Computed properties of InGa3SbAs3 (Pmm2)

This crystal was modelled from InGa3PAs3 (Pmm2; itself made from GaAs by substitution) by replacing P by Sb.

The geometry is from PBE (VASP, 520 eV cutoff) under symmetry constraints. Values from the machine-learned potential PET-OMAD-S+D3(BJ) follow a separate relaxation.

Computing times, on virtual CPUs of a shared server
Method | k-points | One run
PBE (VASP) | 7×3×5 | not given
r2SCAN+D3(BJ) (GPAW) | 7×3×5 | 8.1 min on 2 CPUs
B3LYP (VASP) | 4×2×3 | not given
PET-OMAD-S+D3(BJ) | n/a | under 1 s on 1 CPU
One run is the wall time to compute the 8-atom cell from scratch, at fixed geometry with those k-points, plus any analysis of its bands, orbitals and charges, which differs between methods.

A review of the runs doubts the band gap from B3LYP (VASP), as the run may have ended in a false, metastable or unconverged electronic or spin state.

data_InGa3SbAs3
_symmetry_space_group_name_H-M 'Pmm2'
_symmetry_Int_Tables_number 25
_cell_length_a 4.209
_cell_length_b 8.503
_cell_length_c 5.956
_cell_angle_alpha 90
_cell_angle_beta 90
_cell_angle_gamma 90
loop_
_atom_site_label
_atom_site_fract_x
_atom_site_fract_y
_atom_site_fract_z
Sb1 0 0.5 0.7795
Ga1 0 0.229 0.0071
Ga2 0.5 0 0.5056
As1 0 0 0.7434
As2 0.5 0.23 0.2424
In1 0.5 0.5 0.4723

In has 2 As at 2.67 and 2 Sb at 2.79 Å.

Method | Formation energy (eV/atom) | Volume per atom (Å³) | Bulk modulus (GPa)
PBE | −0.245 | 26.65 | n/a
PET-OMAD-S+D3(BJ) | −0.162 | 24.47 | 61

It has no band gap in PBE.

At 0 K, PET-OMAD-S+D3(BJ) finds no imaginary vibration in a supercell of 32 atoms.